Tetragonal CuRh3 from first principles

This crystal was derived from IrRh3 (I4/mmm) by replacing Ir by Cu.

Method
We optimised the atoms and lattice with plane-wave r2SCAN in our DFT code, keeping the symmetry. For comparison we relaxed it with the hybrid HSE06 (our DFT code).

Computing times, on virtual CPUs of a shared AMD EPYC server
Method | k-points | One run
r2SCAN (our DFT code) | 14×14×14 | 55 s on 1 CPU
r2SCAN+rVV10 (VASP) | 14×14×14 | not given
HSE06 (our DFT code) | 11×11×11 | 31 s on 8 CPUs
HISS (our DFT code) | 11×11×11 | 61 s on 8 CPUs
One run is the wall time to compute the 4-atom cell from scratch, at fixed geometry with those k-points, plus any analysis of its bands, orbitals and charges, which differs between methods.

The plasma energy is the unscreened one, from the bands' slopes on the Fermi surface, which was sampled on a fine grid of its own, and not on the k-mesh. It is not the plasmon's energy, which is shifted by transitions between bands. Among metals that have been measured, Drude fits to optical data mostly come within 10% of such values for simple and noble metals. They are up to about 40% lower for transition metals and their compounds, and lower still for strongly correlated ones. The mean over directions is a root mean square, and can be far from the value in any one direction: here the values in the basal plane and along c differ by a factor of up to 1.8. The resistivity is only the part that phonons cause in a perfect, ordered crystal, by the Boltzmann equation with harmonic phonons and no thermal expansion. In tests, half of 74 compounds measured 1.1 to 2 times r2SCAN's value, or 1.2 to 2.1 times PBEsol's, in part from their defects. A quarter measured more, carbides often several times as much, and a few about a third less than was computed. The mean over directions is the inverse of the mean conductivity, and is near a polycrystal's value. HSE06 tends to make a metal's bands too wide and its moments too large, so a GGA is often nearer to measurement.

Structure
The crystal is tetragonal (I4/mmm). Its primitive cell in POSCAR format:
CuRh3
1.0
-1.8725 1.8725 3.7756
1.8725 -1.8725 3.7756
1.8725 1.8725 -3.7756
Rh Cu
3 1
Direct
0 0 0
0.75 0.25 0.5
0.25 0.75 0.5
0.5 0.5 0

Properties
Property | r2SCAN | HSE06
Formation energy (eV/atom) | 0.030 | 0.023
Volume per atom (Å³) | 13.24 | 13.14
Resistivity from phonons at 300 K (mean over directions), in μΩ cm | 12.2 | n/a
Drude plasma energy (mean over directions), in eV | 5.77 | n/a

It has no band gap in r2SCAN, and the states at the Fermi level are mainly Rh d. It has none in HSE06 or HISS either.

Stability
At 0 K, r2SCAN finds no imaginary vibration in a supercell of 500 atoms. In r2SCAN it is unstable against its elements.